Relaxed structures: ZnSn2

One point defect at a time was put into ZnSn2: Sn vacancy; Sn interstitial; H interstitial. The perfect cell has 24 atoms. Its lattice was held, and the atoms relaxed.

ZnSn2 (Fm-3m), relaxed in PBEsol:
{"group": "Fm-3m", "cell": {"a": 6.639}, "sites": [["Sn", "8c", 0.25, 0.25, 0.25], ["Zn", "4a", 0, 0, 0]]}

ZnSn2 (Fm-3m), relaxed in r2SCAN+SOC:
{"group": "Fm-3m", "cell": {"a": 6.684}, "sites": [["Sn", "8c", 0.25, 0.25, 0.25], ["Zn", "4a", 0, 0, 0]]}

A neutral Sn vacancy in ZnSn2 (Fm-3m), 24-atom cell, relaxed in r2SCAN:
{"group": "F-43m", "cell": {"a": 13.371}, "sites": [["Sn", "4b", 0, 0, 0.5], ["Sn", "4c", 0.25, 0.25, 0.25], ["Sn", "4d", 0.25, 0.25, 0.75], ["Sn", "24f", 0, 0, 0.2422], ["Sn", "24g", 0.0007, 0.25, 0.75], ["Zn", "16e", 0.1224, 0.1224, 0.1224], ["Zn", "16e", 0.1232, 0.1232, 0.6232]]}

A neutral Sn vacancy in ZnSn2 (Fm-3m), 24-atom cell, relaxed in PBEsol:
{"group": "F-43m", "cell": {"a": 13.279}, "sites": [["Sn", "4b", 0, 0, 0.5], ["Sn", "4c", 0.25, 0.25, 0.25], ["Sn", "4d", 0.25, 0.25, 0.75], ["Sn", "24f", 0, 0, 0.2424], ["Sn", "24g", 0.0004, 0.25, 0.75], ["Zn", "16e", 0.122, 0.122, 0.122], ["Zn", "16e", 0.1233, 0.1233, 0.6233]]}

A neutral Sn vacancy in ZnSn2 (Fm-3m), 24-atom cell, relaxed in r2SCAN+SOC:
{"group": "F-43m", "cell": {"a": 13.369}, "sites": [["Sn", "4b", 0, 0, 0.5], ["Sn", "4c", 0.25, 0.25, 0.25], ["Sn", "4d", 0.25, 0.25, 0.75], ["Sn", "24f", 0, 0, 0.2423], ["Sn", "24g", 0.0006, 0.25, 0.75], ["Zn", "16e", 0.1224, 0.1224, 0.1224], ["Zn", "16e", 0.1232, 0.1232, 0.6232]]}

A neutral Sn interstitial in ZnSn2 (Fm-3m), 24-atom cell, relaxed in r2SCAN:
{"group": "I4mm", "cell": {"a": 9.455, "c": 13.371}, "sites": [["Sn", "2a", 0, 0, 0.5141], ["Sn", "8d", 0, 0.2506, 0.885], ["Sn", "8d", 0, 0.251, 0.1319], ["Sn", "8d", 0, 0.2654, 0.3797], ["Sn", "8d", 0, 0.2659, 0.6427], ["Zn", "2a", 0, 0, 0.0058], ["Zn", "2a", 0, 0, 0.2636], ["Zn", "4b", 0, 0.5, 0.0101], ["Zn", "8c", 0.2494, 0.2494, 0.7597]]}

A neutral Sn interstitial in ZnSn2 (Fm-3m), 24-atom cell, relaxed in PBEsol:
{"group": "I4mm", "cell": {"a": 9.389, "c": 13.279}, "sites": [["Sn", "2a", 0, 0, 0.5114], ["Sn", "8d", 0, 0.2495, 0.8851], ["Sn", "8d", 0, 0.2515, 0.1315], ["Sn", "8d", 0, 0.2646, 0.6425], ["Sn", "8d", 0, 0.2675, 0.3798], ["Zn", "2a", 0, 0, 0.0078], ["Zn", "2a", 0, 0, 0.2645], ["Zn", "4b", 0, 0.5, 0.0108], ["Zn", "8c", 0.2497, 0.2497, 0.2596]]}

A neutral Sn interstitial in ZnSn2 (Fm-3m), 24-atom cell, relaxed in r2SCAN+SOC:
{"group": "I4mm", "cell": {"a": 9.453, "c": 13.369}, "sites": [["Sn", "2a", 0, 0, 0.5152], ["Sn", "8d", 0, 0.2504, 0.8849], ["Sn", "8d", 0, 0.2511, 0.1318], ["Sn", "8d", 0, 0.2646, 0.3798], ["Sn", "8d", 0, 0.2662, 0.6429], ["Zn", "2a", 0, 0, 0.0057], ["Zn", "2a", 0, 0, 0.2628], ["Zn", "4b", 0, 0.5, 0.0096], ["Zn", "8c", 0.2494, 0.2494, 0.7598]]}

A neutral H interstitial in ZnSn2 (Fm-3m), 24-atom cell, relaxed in r2SCAN:
25
Lattice="0 6.6854 6.6854 6.6854 0 6.6854 6.6854 6.6854 0" pbc="T T T"
Sn 1.729 1.676 1.653
Sn 5.081 5.026 1.66
Zn 0.067 3.363 3.324
Sn 4.882 8.44 4.931
Sn 8.623 8.44 4.931
Sn 5.146 1.701 4.984
Sn 1.73 5.033 5.011
Sn 5.072 5.045 4.994
Sn 8.432 5.045 4.994
H 6.752 7.887 5.477
Zn 3.452 3.393 6.695
Zn 10.053 3.393 6.695
Zn 0.067 6.689 6.684
Zn 6.752 6.613 6.757
Sn 5.072 8.377 8.324
Sn 8.432 8.377 8.324
Sn 11.775 8.361 8.338
Sn 8.423 11.711 8.346
Sn 5.077 5.01 8.362
Sn 8.427 5.01 8.362
Zn 3.451 6.677 9.979
Zn 10.053 6.677 9.979
Zn 6.752 10.072 9.983
Sn 8.359 8.386 11.67
Sn 11.775 11.719 11.696

A neutral H interstitial in ZnSn2 (Fm-3m), 24-atom cell, relaxed in r2SCAN+SOC:
25
Lattice="0 6.6844 6.6844 6.6844 0 6.6844 6.6844 6.6844 0" pbc="T T T"
Sn 1.729 1.677 1.651
Sn 5.082 5.024 1.66
Zn 0.067 3.363 3.322
Sn 4.88 8.44 4.929
Sn 8.623 8.44 4.929
Sn 5.144 1.701 4.983
Sn 1.729 5.033 5.008
Sn 5.071 5.043 4.993
Sn 8.431 5.043 4.993
H 6.751 7.888 5.479
Zn 3.448 3.392 6.695
Zn 10.054 3.392 6.695
Zn 0.067 6.688 6.682
Zn 6.751 6.612 6.756
Sn 5.071 8.375 8.325
Sn 8.431 8.375 8.325
Sn 11.773 8.361 8.336
Sn 8.42 11.709 8.344
Sn 5.076 5.009 8.36
Sn 8.426 5.009 8.36
Zn 3.448 6.674 9.977
Zn 10.054 6.674 9.977
Zn 6.751 10.069 9.983
Sn 8.359 8.385 11.668
Sn 11.773 11.718 11.692
